Relaxed structures: Zr8C3N5

One point defect at a time was put into Zr8C3N5: C vacancy (site 3 of 3); N vacancy (site 4 of 5); Zr vacancy (site 3 of 8). The perfect cell has 48 atoms. Its lattice was held, and the atoms relaxed.

Zr8C3N5 (Cm), relaxed in r2SCAN:
{"group": "Cm", "cell": {"a": 5.681, "b": 3.28, "c": 21.476, "beta": 95.06}, "sites": [["C", "2a", 0.1244, 0, 0.373], ["C", "2a", 0.2513, 0, 0.7539], ["C", "2a", 0.3744, 0.5, 0.6232], ["N", "2a", 0.0002, 0, 0.0006], ["N", "2a", 0.1267, 0.5, 0.8798], ["N", "2a", 0.2486, 0.5, 0.2458], ["N", "2a", 0.375, 0, 0.125], ["N", "2a", 0.4995, 0, 0.4985], ["Zr", "2a", 0.0618, 0, 0.1853], ["Zr", "2a", 0.0629, 0.5, 0.6888], ["Zr", "2a", 0.1876, 0.5, 0.0628], ["Zr", "2a", 0.1879, 0, 0.5633], ["Zr", "2a", 0.3116, 0.5, 0.4346], ["Zr", "2a", 0.3135, 0, 0.9408], ["Zr", "2a", 0.437, 0, 0.3108], ["Zr", "2a", 0.4377, 0.5, 0.8137]]}

Zr8C3N5 (Cm), relaxed in PBEsol:
{"group": "Cm", "cell": {"a": 5.636, "b": 3.254, "c": 21.301, "beta": 95.06}, "sites": [["C", "2a", 0.1244, 0, 0.3731], ["C", "2a", 0.2512, 0, 0.7536], ["C", "2a", 0.3745, 0.5, 0.6235], ["N", "2a", 0.0003, 0, 0.0008], ["N", "2a", 0.1265, 0.5, 0.8794], ["N", "2a", 0.2487, 0.5, 0.2462], ["N", "2a", 0.3749, 0, 0.1248], ["N", "2a", 0.4995, 0, 0.4986], ["Zr", "2a", 0.0618, 0, 0.1854], ["Zr", "2a", 0.0629, 0.5, 0.6887], ["Zr", "2a", 0.1876, 0.5, 0.0627], ["Zr", "2a", 0.1877, 0, 0.5629], ["Zr", "2a", 0.3117, 0.5, 0.4349], ["Zr", "2a", 0.3135, 0, 0.9406], ["Zr", "2a", 0.4369, 0, 0.3105], ["Zr", "2a", 0.4379, 0.5, 0.8142]]}

Zr8C3N5 (Cm), relaxed in r2SCAN+rVV10:
{"group": "Cm", "cell": {"a": 5.67, "b": 3.274, "c": 21.435, "beta": 95.06}, "sites": [["C", "2a", 0.1243, 0, 0.373], ["C", "2a", 0.2513, 0, 0.7539], ["C", "2a", 0.3744, 0.5, 0.6232], ["N", "2a", 0.0002, 0, 0.0006], ["N", "2a", 0.1266, 0.5, 0.8798], ["N", "2a", 0.2486, 0.5, 0.2458], ["N", "2a", 0.375, 0, 0.125], ["N", "2a", 0.4995, 0, 0.4985], ["Zr", "2a", 0.0618, 0, 0.1852], ["Zr", "2a", 0.0629, 0.5, 0.6888], ["Zr", "2a", 0.1876, 0.5, 0.0628], ["Zr", "2a", 0.1878, 0, 0.5632], ["Zr", "2a", 0.3116, 0.5, 0.4346], ["Zr", "2a", 0.3135, 0, 0.9409], ["Zr", "2a", 0.437, 0, 0.3106], ["Zr", "2a", 0.4378, 0.5, 0.8139]]}

A neutral C vacancy (site 3 of 3) in Zr8C3N5 (Cm), 48-atom cell, relaxed in r2SCAN:
47
Lattice="0 -5.6806 0 -4.9195 -2.8403 0 1.6398 -0.9468 -21.3926" pbc="T T T"
N -3.28 -9.457 -21.372
N -1.649 -6.633 -21.372
N 0.01 -3.793 -21.372
Zr -3.28 -5.683 -20.038
Zr 0.002 -5.679 -20.038
Zr -1.641 -2.84 -20.038
N -3.28 -7.574 -18.73
N -1.639 -4.734 -18.727
N 0 -1.894 -18.727
Zr -1.638 -6.627 -17.435
Zr -3.28 -3.789 -17.435
Zr -0.002 -3.786 -17.434
N -3.28 -5.682 -16.128
N 0.001 -5.68 -16.128
N -1.641 -2.84 -16.127
Zr -3.28 -7.574 -14.744
Zr -1.64 -4.734 -14.745
Zr 0 -1.893 -14.745
C -1.639 -6.627 -13.415
C -3.28 -3.788 -13.415
C -0.001 -3.787 -13.412
Zr -3.283 -5.683 -12.089
Zr 0 -5.677 -12.089
Zr -1.638 -2.842 -12.089
N -3.279 -7.575 -10.731
N -1.641 -4.735 -10.732
N 0 -1.892 -10.732
Zr -1.64 -6.628 -9.369
Zr -3.279 -3.787 -9.369
Zr 0.001 -3.787 -9.32
C -3.271 -5.676 -8.037
C 0 -5.69 -8.037
C -1.648 -2.835 -8.037
Zr -3.205 -7.617 -6.695
Zr -1.713 -4.777 -6.696
Zr 0 -1.808 -6.696
C -1.64 -6.628 -5.275
C -3.279 -3.787 -5.275
Zr 0 -5.774 -3.918
Zr -3.199 -5.633 -3.918
Zr -1.722 -2.793 -3.918
N -3.266 -7.582 -2.589
N -1.653 -4.742 -2.589
N 0 -1.878 -2.589
Zr -1.64 -6.628 -1.27
Zr -3.279 -3.787 -1.27
Zr -0.001 -3.786 -1.331

A neutral C vacancy (site 3 of 3) in Zr8C3N5 (Cm), 48-atom cell, relaxed in PBEsol:
47
Lattice="0 -5.6362 0 -4.8811 -2.8181 0 1.627 -0.9394 -21.2184" pbc="T T T"
N -3.254 -9.384 -21.196
N -1.635 -6.58 -21.196
N 0.008 -3.762 -21.196
Zr -3.254 -5.639 -19.876
Zr 0.002 -5.635 -19.876
Zr -1.629 -2.817 -19.876
N -3.255 -7.515 -18.58
N -1.627 -4.697 -18.577
N 0 -1.879 -18.577
Zr -1.626 -6.575 -17.289
Zr -3.254 -3.759 -17.289
Zr -0.002 -3.756 -17.289
N -3.255 -5.637 -15.988
N 0.001 -5.635 -15.988
N -1.628 -2.817 -15.988
Zr -3.254 -7.515 -14.629
Zr -1.627 -4.697 -14.631
Zr 0 -1.879 -14.631
C -1.626 -6.575 -13.304
C -3.254 -3.758 -13.304
C -0.001 -3.757 -13.301
Zr -3.257 -5.638 -11.983
Zr 0 -5.633 -11.983
Zr -1.626 -2.819 -11.982
N -3.253 -7.515 -10.642
N -1.628 -4.697 -10.643
N 0 -1.878 -10.643
Zr -1.627 -6.576 -9.3
Zr -3.254 -3.757 -9.3
Zr 0.001 -3.758 -9.255
C -3.245 -5.631 -7.965
C 0 -5.646 -7.965
C -1.635 -2.813 -7.965
Zr -3.183 -7.556 -6.642
Zr -1.696 -4.738 -6.643
Zr 0.001 -1.799 -6.643
C -1.627 -6.576 -5.238
C -3.254 -3.757 -5.238
Zr -0.001 -5.727 -3.881
Zr -3.175 -5.59 -3.881
Zr -1.707 -2.772 -3.881
N -3.242 -7.522 -2.579
N -1.639 -4.704 -2.58
N 0 -1.865 -2.58
Zr -1.627 -6.576 -1.263
Zr -3.253 -3.757 -1.263
Zr -0.001 -3.757 -1.32

A neutral C vacancy (site 3 of 3) in Zr8C3N5 (Cm), 48-atom cell, relaxed in r2SCAN+rVV10:
47
Lattice="0 -5.6702 0 -4.9105 -2.8351 0 1.6368 -0.945 -21.3517" pbc="T T T"
N -3.274 -9.44 -21.331
N -1.646 -6.62 -21.331
N 0.009 -3.786 -21.331
Zr -3.274 -5.673 -20
Zr 0.002 -5.669 -20
Zr -1.638 -2.834 -20
N -3.274 -7.56 -18.695
N -1.636 -4.725 -18.692
N 0 -1.891 -18.692
Zr -1.635 -6.614 -17.402
Zr -3.274 -3.782 -17.402
Zr -0.003 -3.779 -17.401
N -3.274 -5.671 -16.096
N 0.001 -5.669 -16.096
N -1.638 -2.835 -16.096
Zr -3.274 -7.56 -14.718
Zr -1.637 -4.725 -14.719
Zr 0 -1.89 -14.719
C -1.636 -6.614 -13.39
C -3.274 -3.781 -13.39
C -0.001 -3.78 -13.387
Zr -3.276 -5.672 -12.065
Zr 0 -5.667 -12.065
Zr -1.635 -2.836 -12.064
N -3.273 -7.561 -10.711
N -1.638 -4.726 -10.711
N 0 -1.889 -10.711
Zr -1.637 -6.616 -9.352
Zr -3.273 -3.78 -9.352
Zr 0.001 -3.781 -9.304
C -3.265 -5.665 -8.021
C 0 -5.68 -8.021
C -1.645 -2.83 -8.021
Zr -3.201 -7.602 -6.681
Zr -1.708 -4.767 -6.682
Zr 0 -1.808 -6.682
C -1.637 -6.616 -5.264
C -3.273 -3.78 -5.264
Zr 0 -5.76 -3.91
Zr -3.196 -5.625 -3.91
Zr -1.715 -2.79 -3.91
N -3.26 -7.568 -2.584
N -1.65 -4.733 -2.584
N 0 -1.875 -2.584
Zr -1.637 -6.616 -1.269
Zr -3.273 -3.78 -1.269
Zr -0.001 -3.78 -1.327

A neutral N vacancy (site 4 of 5) in Zr8C3N5 (Cm), 48-atom cell, relaxed in r2SCAN:
47
Lattice="0 -5.6806 0 -4.9195 -2.8403 0 1.6398 -0.9468 -21.3926" pbc="T T T"
N -1.64 -6.627 -21.383
N -3.279 -3.787 -21.383
N 0 -3.787 -21.383
Zr -3.28 -5.681 -20.054
Zr 0.001 -5.681 -20.054
Zr -1.64 -2.84 -20.054
N -3.28 -7.574 -18.71
N -1.639 -4.734 -18.714
N 0 -1.893 -18.71
Zr -1.64 -6.622 -17.428
Zr -3.275 -3.79 -17.428
Zr -0.005 -3.79 -17.428
N -3.277 -5.679 -16.143
N -0.003 -5.679 -16.141
N -1.64 -2.843 -16.143
Zr -3.279 -7.574 -14.757
Zr 0 -1.894 -14.757
Zr -1.64 -4.734 -14.707
C -1.64 -6.63 -13.409
C -3.282 -3.786 -13.409
C 0.003 -3.786 -13.409
Zr -3.36 -5.727 -12.115
Zr 0.08 -5.727 -12.115
Zr -1.64 -2.748 -12.115
N -3.28 -7.574 -10.719
N 0 -1.893 -10.719
Zr -1.64 -6.723 -9.328
Zr -3.363 -3.739 -9.328
Zr 0.083 -3.739 -9.328
C -3.283 -5.682 -8.066
C 0.003 -5.682 -8.066
C -1.64 -2.836 -8.066
Zr -1.64 -4.734 -6.685
Zr -3.28 -7.574 -6.641
Zr 0 -1.893 -6.641
C -1.64 -6.628 -5.262
C -3.28 -3.787 -5.263
C 0.001 -3.787 -5.262
Zr -3.277 -5.678 -3.989
Zr -0.003 -5.679 -3.989
Zr -1.64 -2.844 -3.989
N -3.279 -7.574 -2.567
N -1.64 -4.734 -2.572
N 0 -1.894 -2.567
Zr -1.64 -6.627 -1.262
Zr -3.279 -3.787 -1.263
Zr 0 -3.787 -1.262

A neutral N vacancy (site 4 of 5) in Zr8C3N5 (Cm), 48-atom cell, relaxed in PBEsol:
47
Lattice="0 -5.6362 0 -4.8811 -2.8181 0 1.627 -0.9394 -21.2184" pbc="T T T"
N -1.627 -6.576 -21.205
N -3.254 -3.758 -21.205
N 0 -3.757 -21.205
Zr -3.255 -5.637 -19.891
Zr 0.001 -5.637 -19.89
Zr -1.627 -2.817 -19.891
N -3.254 -7.515 -18.562
N -1.627 -4.697 -18.566
N 0 -1.878 -18.562
Zr -1.627 -6.57 -17.283
Zr -3.25 -3.76 -17.283
Zr -0.005 -3.76 -17.283
N -3.251 -5.634 -16.002
N -0.003 -5.634 -16
N -1.627 -2.822 -16.002
Zr -3.254 -7.515 -14.644
Zr -1.627 -4.697 -14.595
Zr 0 -1.879 -14.644
C -1.627 -6.578 -13.295
C -3.256 -3.756 -13.295
C 0.003 -3.756 -13.295
Zr -3.333 -5.682 -12.012
Zr 0.08 -5.682 -12.012
Zr -1.627 -2.727 -12.012
N -3.254 -7.515 -10.632
N 0 -1.878 -10.632
Zr -1.627 -6.669 -9.257
Zr -3.336 -3.71 -9.258
Zr 0.081 -3.711 -9.257
C -3.258 -5.638 -7.997
C 0.004 -5.638 -7.997
C -1.627 -2.814 -7.997
Zr -3.254 -7.515 -6.586
Zr -1.627 -4.697 -6.629
Zr 0 -1.878 -6.586
C -1.627 -6.576 -5.227
C -3.254 -3.757 -5.228
C 0 -3.757 -5.227
Zr -3.252 -5.634 -3.949
Zr -0.002 -5.635 -3.948
Zr -1.628 -2.821 -3.949
N -3.254 -7.515 -2.555
N -1.627 -4.697 -2.56
N 0 -1.879 -2.555
Zr -1.627 -6.575 -1.256
Zr -3.253 -3.758 -1.257
Zr 0 -3.758 -1.256

A neutral N vacancy (site 4 of 5) in Zr8C3N5 (Cm), 48-atom cell, relaxed in r2SCAN+rVV10:
47
Lattice="0 -5.6702 0 -4.9105 -2.8351 0 1.6368 -0.945 -21.3517" pbc="T T T"
N -1.637 -6.615 -21.341
N -3.273 -3.78 -21.341
N 0 -3.78 -21.341
Zr -3.274 -5.671 -20.016
Zr 0.001 -5.671 -20.015
Zr -1.637 -2.834 -20.016
N -3.274 -7.561 -18.675
N -1.636 -4.725 -18.679
N 0 -1.889 -18.675
Zr -1.637 -6.61 -17.395
Zr -3.269 -3.783 -17.395
Zr -0.005 -3.783 -17.395
N -3.271 -5.669 -16.111
N -0.003 -5.668 -16.109
N -1.637 -2.838 -16.111
Zr -3.273 -7.56 -14.73
Zr -1.637 -4.725 -14.682
Zr 0 -1.89 -14.73
C -1.637 -6.619 -13.383
C -3.276 -3.779 -13.383
C 0.003 -3.778 -13.383
Zr -3.352 -5.715 -12.09
Zr 0.078 -5.715 -12.09
Zr -1.637 -2.745 -12.09
N -3.274 -7.561 -10.699
N 0 -1.89 -10.699
Zr -1.637 -6.708 -9.313
Zr -3.355 -3.733 -9.314
Zr 0.081 -3.733 -9.313
C -3.277 -5.672 -8.05
C 0.003 -5.672 -8.05
C -1.637 -2.831 -8.05
Zr -1.637 -4.725 -6.672
Zr -3.274 -7.56 -6.629
Zr 0 -1.89 -6.629
C -1.637 -6.616 -5.252
C -3.274 -3.78 -5.253
C 0 -3.78 -5.252
Zr -3.271 -5.668 -3.979
Zr -0.003 -5.669 -3.979
Zr -1.638 -2.839 -3.979
N -3.273 -7.56 -2.563
N -1.637 -4.725 -2.568
N 0 -1.89 -2.563
Zr -1.637 -6.615 -1.26
Zr -3.273 -3.781 -1.26
Zr 0 -3.78 -1.26

A neutral Zr vacancy (site 3 of 8) in Zr8C3N5 (Cm), 48-atom cell, relaxed in r2SCAN:
47
Lattice="0 -5.6806 0 -4.9195 -2.8403 0 1.6398 -0.9468 -21.3926" pbc="T T T"
N -1.64 -6.625 -21.37
N -3.278 -3.788 -21.369
N -0.002 -3.788 -21.37
Zr -3.274 -5.678 -20.065
Zr -0.006 -5.677 -20.064
Zr -1.639 -2.847 -20.065
N -3.28 -7.574 -18.706
N -1.64 -4.734 -18.719
N 0 -1.893 -18.706
Zr -1.64 -6.579 -17.365
Zr -3.238 -3.811 -17.365
Zr -0.042 -3.811 -17.365
N -3.368 -5.732 -16.227
N 0.088 -5.732 -16.227
N -1.64 -2.739 -16.227
Zr -3.28 -7.574 -14.708
Zr 0 -1.893 -14.708
C -1.64 -6.732 -13.373
C -3.371 -3.735 -13.374
C 0.09 -3.735 -13.373
Zr -3.25 -5.663 -12.12
Zr -0.03 -5.663 -12.119
Zr -1.64 -2.875 -12.12
N -3.28 -7.574 -10.715
N -1.64 -4.734 -10.747
N 0 -1.893 -10.715
Zr -1.64 -6.638 -9.353
Zr -3.289 -3.782 -9.353
Zr 0.009 -3.782 -9.353
C -3.278 -5.68 -8.062
C -0.002 -5.68 -8.062
C -1.64 -2.842 -8.062
Zr -3.28 -7.574 -6.66
Zr -1.64 -4.734 -6.664
Zr 0 -1.894 -6.66
C -1.64 -6.628 -5.266
C -3.28 -3.787 -5.265
C 0 -3.787 -5.266
Zr -3.279 -5.68 -3.984
Zr 0 -5.68 -3.984
Zr -1.64 -2.841 -3.984
N -3.28 -7.575 -2.576
N -1.641 -4.733 -2.576
N 0.001 -1.893 -2.576
Zr -1.641 -6.627 -1.255
Zr -3.279 -3.787 -1.268
Zr 0 -3.786 -1.255

A neutral Zr vacancy (site 3 of 8) in Zr8C3N5 (Cm), 48-atom cell, relaxed in PBEsol:
47
Lattice="0 -5.6362 0 -4.8811 -2.8181 0 1.627 -0.9394 -21.2184" pbc="T T T"
N -1.627 -6.574 -21.192
N -3.253 -3.758 -21.192
N -0.001 -3.759 -21.192
Zr -3.25 -5.634 -19.895
Zr -0.004 -5.634 -19.895
Zr -1.627 -2.823 -19.895
N -3.254 -7.515 -18.553
N -1.627 -4.697 -18.571
N 0 -1.879 -18.553
Zr -1.627 -6.527 -17.225
Zr -3.212 -3.782 -17.225
Zr -0.042 -3.782 -17.225
N -3.334 -5.683 -16.076
N 0.08 -5.683 -16.076
N -1.627 -2.726 -16.076
Zr -3.254 -7.515 -14.603
Zr 0 -1.879 -14.603
C -1.627 -6.666 -13.269
C -3.332 -3.712 -13.269
C 0.078 -3.712 -13.269
Zr -3.227 -5.621 -12.016
Zr -0.027 -5.621 -12.016
Zr -1.627 -2.849 -12.016
N -1.627 -4.697 -10.659
N -3.254 -7.515 -10.63
N 0 -1.879 -10.63
Zr -1.627 -6.585 -9.286
Zr -3.262 -3.753 -9.285
Zr 0.008 -3.753 -9.286
C -3.253 -5.635 -7.993
C -0.002 -5.635 -7.993
C -1.627 -2.82 -7.993
Zr -3.254 -7.515 -6.607
Zr -1.627 -4.697 -6.61
Zr 0 -1.879 -6.607
C -1.627 -6.576 -5.231
C -3.254 -3.757 -5.229
C 0 -3.757 -5.231
Zr -3.254 -5.636 -3.943
Zr 0 -5.636 -3.943
Zr -1.627 -2.819 -3.943
N -3.254 -7.516 -2.562
N -1.627 -4.697 -2.562
N 0.001 -1.878 -2.562
Zr -3.254 -3.758 -1.259
Zr -1.628 -6.576 -1.249
Zr 0 -3.757 -1.249

A neutral Zr vacancy (site 3 of 8) in Zr8C3N5 (Cm), 48-atom cell, relaxed in r2SCAN+rVV10:
47
Lattice="0 -5.6702 0 -4.9105 -2.8351 0 1.6368 -0.945 -21.3517" pbc="T T T"
N -1.637 -6.613 -21.327
N -3.272 -3.781 -21.327
N -0.002 -3.781 -21.327
Zr -3.268 -5.668 -20.024
Zr -0.006 -5.667 -20.024
Zr -1.636 -2.841 -20.024
N -3.274 -7.56 -18.67
N -1.637 -4.725 -18.683
N 0 -1.89 -18.67
Zr -1.637 -6.566 -17.331
Zr -3.231 -3.805 -17.332
Zr -0.042 -3.805 -17.331
N -3.359 -5.72 -16.192
N 0.086 -5.72 -16.191
N -1.637 -2.736 -16.192
Zr -3.274 -7.56 -14.684
Zr 0 -1.89 -14.684
C -1.637 -6.715 -13.35
C -3.361 -3.73 -13.351
C 0.087 -3.73 -13.35
Zr -3.244 -5.653 -12.098
Zr -0.03 -5.653 -12.098
Zr -1.637 -2.869 -12.098
N -3.274 -7.56 -10.696
N -1.637 -4.725 -10.726
N 0 -1.89 -10.696
Zr -1.637 -6.625 -9.338
Zr -3.283 -3.775 -9.338
Zr 0.008 -3.775 -9.338
C -3.272 -5.67 -8.047
C -0.002 -5.669 -8.047
C -1.637 -2.837 -8.047
Zr -1.637 -4.725 -6.651
Zr -3.274 -7.56 -6.647
Zr 0 -1.89 -6.647
C -1.637 -6.616 -5.256
C -3.274 -3.78 -5.255
C 0 -3.78 -5.256
Zr -3.273 -5.67 -3.974
Zr 0 -5.67 -3.973
Zr -1.637 -2.836 -3.974
N -3.274 -7.561 -2.571
N -1.638 -4.725 -2.571
N 0.001 -1.889 -2.571
Zr -1.637 -6.615 -1.252
Zr -3.273 -3.78 -1.264
Zr 0 -3.78 -1.252
